Relaxed structures: NbSn4S8Se2

Shear strain was applied to NbSn4S8Se2 between [11-20] and [0001]. The strain is the decrease of the right angle between them, in hundredths of a radian. Only the atoms relaxed in the strained cells.

NbSn4S8Se2 (P3m1), +1.5% shear strain between [11-20] and [0001], relaxed in r2SCAN+rVV10 (VASP):
15
Lattice="1.8187 0.0139 3.1501 1.8187 0.0139 -3.1501 0.2209 29.9916 0" pbc="T T T"
Se 1.815 1.522 -1.051
S 1.89 13.424 -1.05
S 2.014 25.636 -1.052
S 1.836 7.442 -1.048
Se 1.939 19.563 -1.048
Sn 3.662 5.984 0.002
Sn 3.716 11.966 0
Sn 3.766 17.944 0.002
Sn 0.203 24.149 -0.003
Nb 0.228 29.897 -0.001
S 1.905 10.478 1.05
S 2.029 22.687 1.047
S 2.056 28.521 1.049
S 1.852 4.492 1.052
S 1.955 16.45 1.052

NbSn4S8Se2 (P3m1), +1.5% shear strain between [11-20] and [0001], relaxed in rev-vdW-DF2 (VASP):
15
Lattice="1.8261 0.0137 3.1629 1.8261 0.0137 -3.1629 0.2218 29.5726 0" pbc="T T T"
Sn 1.961 17.686 -3.155
Se 1.823 1.542 -1.057
S 1.841 7.348 -1.057
S 1.896 13.262 -1.053
S 2.024 25.35 -1.056
Se 1.954 19.345 -1.047
Sn 3.674 5.869 -0.003
Sn 3.728 11.783 0
Sn 0.205 23.841 -0.002
Nb 0.229 29.487 -0.003
S 1.855 4.353 1.051
S 1.909 10.272 1.054
S 1.967 16.182 1.061
S 2.037 22.355 1.053
S 2.064 28.11 1.052

NbSn4S8Se2 (P3m1), +3% shear strain between [11-20] and [0001], relaxed in r2SCAN+rVV10 (VASP):
15
Lattice="1.8187 0.0278 3.1501 1.8187 0.0278 -3.1501 0.4419 29.9916 0" pbc="T T T"
Sn 2.083 17.946 -3.146
Se 1.809 1.537 -1.052
S 1.966 13.437 -1.05
S 2.198 25.651 -1.055
S 1.855 7.451 -1.044
Se 2.066 19.578 -1.046
Sn 3.688 6.008 0.005
Sn 3.8 11.994 -0.001
Sn 0.395 24.151 -0.006
Nb 0.454 29.898 -0.002
S 1.997 10.491 1.048
S 2.229 22.703 1.043
S 2.291 28.537 1.048
S 1.886 4.502 1.054
S 2.098 16.465 1.053

NbSn4S8Se2 (P3m1), +3% shear strain between [11-20] and [0001], relaxed in rev-vdW-DF2 (VASP):
15
Lattice="1.8261 0.0274 3.1629 1.8261 0.0274 -3.1629 0.4437 29.5726 0" pbc="T T T"
Sn 2.083 17.697 -3.149
Se 1.82 1.556 -1.055
S 1.86 7.359 -1.052
S 1.977 13.278 -1.061
S 2.219 25.365 -1.059
Se 2.069 19.356 -1.04
Sn 3.699 5.894 0.002
Sn 3.816 11.813 -0.009
Sn 0.406 23.843 -0.006
Nb 0.458 29.487 -0.001
S 2.004 10.289 1.045
S 2.245 22.371 1.048
S 1.886 4.364 1.055
S 2.096 16.194 1.067
S 2.303 28.125 1.053

NbSn4S8Se2 (P3m1), +4.5% shear strain between [11-20] and [0001], relaxed in r2SCAN+rVV10 (VASP):
15
Lattice="1.8187 0.0417 3.1501 1.8187 0.0417 -3.1501 0.6628 29.9916 0" pbc="T T T"
Se 1.803 1.555 -1.051
Se 2.181 19.592 -1.05
S 2.393 25.68 -1.07
S 1.878 7.453 -1.032
S 2.037 13.442 -1.039
Sn 3.72 6.023 0.017
Sn 3.88 12.013 0.01
Sn 4.025 18.002 -0.002
Sn 0.598 24.166 -0.022
Nb 0.68 29.903 -0.002
S 2.23 16.48 1.047
S 2.44 22.732 1.026
S 2.526 28.557 1.047
S 1.925 4.505 1.065
S 2.085 10.497 1.058

NbSn4S8Se2 (P3m1), +4.5% shear strain between [11-20] and [0001], relaxed in rev-vdW-DF2 (VASP):
15
Lattice="1.8261 0.0411 3.1629 1.8261 0.0411 -3.1629 0.6655 29.5726 0" pbc="T T T"
Sn 2.218 17.704 -3.153
Se 1.814 1.569 -1.053
S 2.047 13.297 -1.056
S 2.419 25.371 -1.078
S 1.874 7.381 -1.033
Se 2.197 19.362 -1.043
Sn 3.72 5.93 0.02
Sn 3.893 11.846 -0.004
Sn 0.613 23.835 -0.026
Nb 0.684 29.487 0
S 2.087 10.309 1.049
S 2.459 22.378 1.027
S 1.915 4.387 1.072
S 2.237 16.201 1.061
S 2.538 28.139 1.053
